Relaxed structures: MoOBrCl3

In MoOBrCl3, every Mo atom was replaced by Cr or W. Each began in the structure of MoOBrCl3, and the atoms and the lattice relaxed within its symmetry.

CrOBrCl3 (P1), unstable to distortion according to a learned potential, relaxed in rev-vdW-DF2 (VASP):
12
Lattice="-4.2117 4.1834 2.1528 4.0431 4.1156 1.9412 0.1975 -0.2774 -7.5796" pbc="T T T"
Br -1.798 3.289 -4.984
Cl 0.689 1.969 -3.502
O -4.032 3.978 -3.266
Cl -0.626 5.93 -3.09
Cr -4.013 4.024 -1.681
Br 1.867 4.648 -1.645
Cl -1.959 3.46 -1.27
Cl 0.563 2.124 0.28
Cl -0.704 6.092 0.666
Cr 4.016 4.092 1.893
Cl 1.909 4.748 2.186
O -0.129 8.208 2.461

WOBrCl3 (P1), relaxed in r2SCAN+rVV10 (VASP):
12
Lattice="-4.2516 4.4317 1.9443 4.1696 4.3514 1.938 0.0058 -0.0055 -7.753" pbc="T T T"
W 4.164 4.349 -5.763
Br -1.906 3.791 -5.494
Cl 1.959 4.95 -5.502
Cl 0.618 2.191 -3.558
O -4.242 4.426 -3.632
Cl -0.69 6.582 -3.56
W -4.237 4.425 -1.878
Cl -2.031 3.824 -1.62
Br 1.831 4.986 -1.63
O 4.165 4.352 0.237
Cl 0.574 2.208 0.308
Cl -0.656 6.575 0.328

WOBrCl3 (P1), relaxed in rev-vdW-DF2 (VASP):
12
Lattice="-4.2722 4.4354 1.9421 4.1933 4.3593 1.9337 0.0078 -0.0065 -7.7378" pbc="T T T"
W 4.19 4.356 -5.729
Br -1.912 3.784 -5.484
Cl 1.973 4.968 -5.498
Cl 0.629 2.202 -3.555
O -4.261 4.429 -3.628
Cl -0.696 6.582 -3.554
W -4.257 4.428 -1.85
Cl -2.04 3.816 -1.622
Br 1.843 5.004 -1.635
O 4.19 4.359 0.231
Cl 0.584 2.22 0.304
Cl -0.662 6.574 0.324

CrOBrCl3 (P1), held on the lattice of MoOBrCl3, spin-polarized, relaxed in r2SCAN+rVV10 (VASP):
12
Lattice="-4.2003 4.34 1.9987 4.1222 4.2662 1.9875 0.0098 -0.0107 -7.9483" pbc="T T T"
Cl 1.955 4.873 -5.679
Br -2.002 3.461 -5.396
Cl 0.669 2.122 -3.724
O -4.117 4.283 -3.662
Cl -0.71 6.469 -3.641
Cr -4.048 4.361 -2.085
Br 1.919 5.137 -1.866
O -0.013 0.019 -1.648
Cl -2.033 3.706 -1.617
Cl 0.699 1.945 0.416
Cl -0.834 6.691 0.42
Cr 3.982 4.24 1.914

CrOBrCl3 (P1), held on the lattice of MoOBrCl3, spin-polarized, relaxed in rev-vdW-DF2 (VASP) (doubtful):
12
Lattice="-4.2162 4.3384 1.9882 4.1431 4.2707 1.9747 0.0121 -0.0126 -7.8977" pbc="T T T"
Br -1.945 3.647 -5.568
Cl 1.99 4.876 -5.579
Cl 0.574 2.1 -3.662
O -4.151 4.305 -3.633
Cl -0.605 6.502 -3.604
Cr -4.105 4.322 -2.057
Cl -2.065 3.714 -1.619
Br 1.917 4.94 -1.636
O 4.083 4.295 0.324
Cl 0.652 2.026 0.372
Cl -0.731 6.565 0.353
Cr 4.019 4.287 1.899
